Magnetic moments of EuCuAl (Amm2)

The starting structure is that of YFeAl (Amm2), with Y replaced by Eu, and Fe replaced by Cu.

Method
VASP relaxed the atoms and the lattice in PBE+U, with PBE PAW potentials (Al, Cu, Eu), a 520 eV cutoff, Gaussian smearing of 0.1 eV, U = 6 eV on Eu f and 3×6×6 k-points along the computed cell's own vectors. The spins are collinear and spin–orbit coupling is left out, so no moment has an orbital part. An atom's moment is the part within a sphere round it, so the atoms' moments needn't add up to the cell's. In a test, a search of spin orders like the one below ended with antiparallel spins for three in four known antiferromagnets, and with parallel ones for seven in eight ferromagnets.

Computing times, on virtual CPUs of a shared server
Method | k-points | Work | Runs | Total CPU time
PBE+U (VASP) | 3×6×6 | 1 cell of 12 atoms, relaxed | 6 | 36 h
A total includes any relaxation, mostly from another method's geometry, and further runs for band edges, spin states, other properties or references, whose cells and meshes can differ.

The PBE+U formation energy is against the pure elements, each relaxed by the same method, and has no fitted corrections. In a test on known compounds, such values lay typically 0.05 eV per atom from measured enthalpies, and over 0.18 in one case of ten. It doesn't show whether the crystal is stable against other compounds.

Structure
The crystal is orthorhombic, Amm2 (No. 38), with a = 8.997 Å, b = 5.739 Å, c = 9.735 Å. These and the sites are of the conventional cell, and the computed one has 12 atoms.

Element | Site | Position | Spin moment in PBE+U (μB)
Al | 2a | 0, 0, 0.1351 | −0.01
Al | 4e | 1/2, 0.2451, 0.0862 | 0.00
Al | 2b | 1/2, 0, 0.8399 | 0.00
Cu | 4c | 0.2627, 0, 0.0051 | 0.01
Cu | 4d | 0, 0.2681, 0.4154 | 0.00
Eu | 4c | 0.1841, 0, 0.6682 | 6.77
Eu | 4c | 0.2966, 0, 0.3375 | 6.75

Results
Net spin moment of the 12-atom cell: PBE+U gives 29.08 μB
Formation energy: PBE+U gives −0.199 eV/atom
Volume: PBE+U gives 20.94 Å³ per atom

In PBE+U the state given has parallel spins, and no gap or one of under 0.1 eV. Its spins started with sizes of 7 μB on Eu. The crystal was first relaxed from a start with parallel spins, and two other patterns of signs were then tried at that geometry. The first state is the one given. The nearest other had antiparallel spins that cancel, and lay 1 meV per atom of Eu above it. So small a difference leaves the true order open. The relaxation kept the symmetry of the atoms and their starting spins. Any distortions of under 0.02 Å were then averaged out.